Relaxed structures: MoN

Biaxial strain was applied to MoN in the (0001) plane. Positive strain is tensile. The atoms and the rest of the lattice relaxed, so that the only stress is the imposed one.

MoN (P63/mmc), +1.5% biaxial strain in the (0001) plane, relaxed in PBE (VASP):
{"group": "P6_3/mmc", "cell": {"a": 2.901, "c": 5.649}, "sites": [["Mo", "2a", 0, 0, 0], ["N", "2d", "1/3", "2/3", 0.75]]}

MoN (P63/mmc), +3% biaxial strain in the (0001) plane, relaxed in PBE (VASP):
{"group": "P6_3/mmc", "cell": {"a": 2.944, "c": 5.599}, "sites": [["Mo", "2a", 0, 0, 0], ["N", "2d", "1/3", "2/3", 0.75]]}

MoN (P63/mmc), +4.5% biaxial strain in the (0001) plane, relaxed in PBE (VASP):
{"group": "P6_3/mmc", "cell": {"a": 2.987, "c": 5.554}, "sites": [["Mo", "2a", 0, 0, 0], ["N", "2d", "1/3", "2/3", 0.75]]}

MoN (P63/mmc), +4.5% biaxial strain in the (0001) plane, other dimensions held, relaxed in PBE (VASP):
{"group": "P6_3/mmc", "cell": {"a": 2.987, "c": 5.696}, "sites": [["Mo", "2a", 0, 0, 0], ["N", "2d", "1/3", "2/3", 0.75]]}
